Magnetic moments of Tm2Co14Al3 (R-3m)

The starting structure is that of Pr2Co14Al3 (R-3m), with Pr replaced by Tm.

Method
VASP relaxed the atoms and the lattice in PBE, with PBE PAW potentials (Al, Co, Tm_3), a 520 eV cutoff, Gaussian smearing of 0.1 eV and 4×4×4 k-points along the computed cell's own vectors. The spins are collinear and spin–orbit coupling is left out, so no moment has an orbital part. An atom's moment is the part within a sphere round it, so the atoms' moments needn't add up to the cell's. In a test, such moments on V to Ni lay typically 0.2 to 0.4 μB from measured ordered moments. In a test, a search of spin orders like the one below ended with antiparallel spins for three in four known antiferromagnets, and with parallel ones for seven in eight ferromagnets.

Computing times, on virtual CPUs of a shared server
Method | k-points | Work | Runs | Total CPU time
PBE (VASP) | 4×4×4 | 1 cell of 19 atoms, relaxed | 4 | 1.8 h
A total includes any relaxation, mostly from another method's geometry, and further runs for band edges, spin states, other properties or references, whose cells and meshes can differ.

The 4f electrons of Tm are frozen in the core, as in Tm³⁺, so no computed moment includes theirs. By Hund's rules the free ion has 7 μB, from spin and orbit together, and a crystal's field can lower that. The PBE formation energy is against the pure elements, each relaxed by the same method, and has no fitted corrections. In a test on known compounds, such values lay typically 0.05 eV per atom from measured enthalpies, and over 0.18 in one case of ten. It doesn't show whether the crystal is stable against other compounds.

Structure
The crystal is trigonal (R-3m). Its 19-atom cell in fractional coordinates:
a, b, c = 6.297, 6.297, 6.297 Å; α, β, γ = 82.39°, 82.39°, 82.39°
Al 0 0.5 0
Al 0 0 0.5
Al 0.5 0 0
Co 0.2946 0 0.7054
Co 0.7054 0.2946 0
Co 0 0.7054 0.2946
Co 0.2946 0.7054 0
Co 0 0.2946 0.7054
Co 0.7054 0 0.2946
Co 0.3476 0.8377 0.3476
Co 0.3476 0.3476 0.8377
Co 0.8377 0.3476 0.3476
Co 0.6524 0.1623 0.6524
Co 0.6524 0.6524 0.1623
Co 0.1623 0.6524 0.6524
Co 0.9072 0.9072 0.9072
Co 0.0928 0.0928 0.0928
Tm 0.6566 0.6566 0.6566
Tm 0.3434 0.3434 0.3434

Spin moments in μB, without the 4f electrons of Tm, in the same order of atoms:
PBE: −0.04 −0.04 −0.04 1.22 1.22 1.22 1.22 1.22 1.22 1.25 1.25 1.25 1.25 1.25 1.25 1.42 1.42 −0.31 −0.31

Results
Property | Method and value
Net spin moment of the 19-atom cell, without the 4f electrons of Tm | PBE gives 16.34 μB
Formation energy | PBE gives −0.212 eV/atom
Volume | PBE gives 12.82 Å³ per atom

In PBE the state given has parallel spins, and no gap or one of under 0.1 eV. Its spins started with sizes of 2.5 μB on Co. The crystal was first relaxed from a start with parallel spins, and two other patterns of signs were then tried at that geometry. The first state is the one given. The nearest other had antiparallel spins that cancel, and lay 130 meV per atom of Co above it. An order that wasn't tried may lie lower. The relaxation kept the symmetry of the atoms and their starting spins. Any distortions of under 0.02 Å were then averaged out.